HgTlAlSeTe3 (P1)

HgTlAlSeTe3 was modelled from ZnInAlSeTe3 (P1) by replacing In by Tl, then replacing Zn by Hg.

Structure relaxed by HSE06 in our DFT code. Relaxed separately: r2SCAN (our DFT code) and the machine-learned potential PET-OMAD-S.

Computing times, on virtual CPUs of a shared AMD EPYC server
Method | k-points | One run
HSE06 (our DFT code) | 4×4×3 | 2.2 min on 2 CPUs
r2SCAN (our DFT code) | 5×5×4 | 2.3 min on 1 CPU
r2SCAN+D3(BJ)-ATM (our DFT code) | 5×5×4 | 66 s on 1 CPU
TM (VASP) | 5×5×4 | not given
DD-RSH-CAM (our DFT code) | 3×3×2 | 93 s on 1 CPU
PET-OMAD-S | n/a | under 1 s on 1 CPU
One run is the wall time to compute the 7-atom cell from scratch, at fixed geometry with those k-points, plus any analysis of its bands, orbitals and charges, which differs between methods. One run of DD-RSH-CAM (our DFT code) leaves out the run for its permittivity. Semilocal runs correct the energies, forces and stresses of HSE06 (our DFT code) for a coarse k-mesh, and a single run's time leaves them out.

Spin-orbit coupling is left out of the properties listed below, though the crystal holds Hg, Te and Tl.

Property | HSE06 | r2SCAN | PET-OMAD-S
Band gap (eV) | 1.16 | 0.70 | n/a
Formation energy (eV/atom) | −0.397 | −0.377 | −0.255
Volume per atom (Å³) | 33.04 | 33.13 | 31.50
Bulk modulus (GPa) | n/a | n/a | 27
Harmonic-mean electron mass (m_e) | n/a | 0.245 | n/a
Harmonic-mean hole mass (m_e) | n/a | 0.25 | n/a

In HSE06 the gap is nearly direct. Local-orbital LDA in the program SIESTA disagrees on the band gap, giving 0.05 eV. PBEsol in our DFT code disagrees on the band gap, giving 0.22 eV.

At 0 K, HSE06 finds no imaginary vibration at the zone centre.

The crystal is triclinic (P1). Its primitive cell in POSCAR format:
HgTlAlSeTe3
1.0
6.1068 0.0173 -0.0236
0.0738 6.1295 -0.0031
3.0005 3.029 6.1651
Al Hg Se Tl Te
1 1 1 1 3
Direct
0.5168 0.4785 0.0053
0.0101 0.9979 0.9936
0.6073 0.1221 0.2389
0.7544 0.2427 0.4897
0.1723 0.6207 0.2607
0.3726 0.4203 0.7371
0.9019 0.8242 0.7366

Al has 1 Se at 2.40 and 3 Te at 2.64 Å; Tl has 1 Se at 2.72 and 3 Te at 2.86 to 2.87 Å; Hg has 1 Se at 2.74 and 3 Te at 2.83 to 2.84 Å.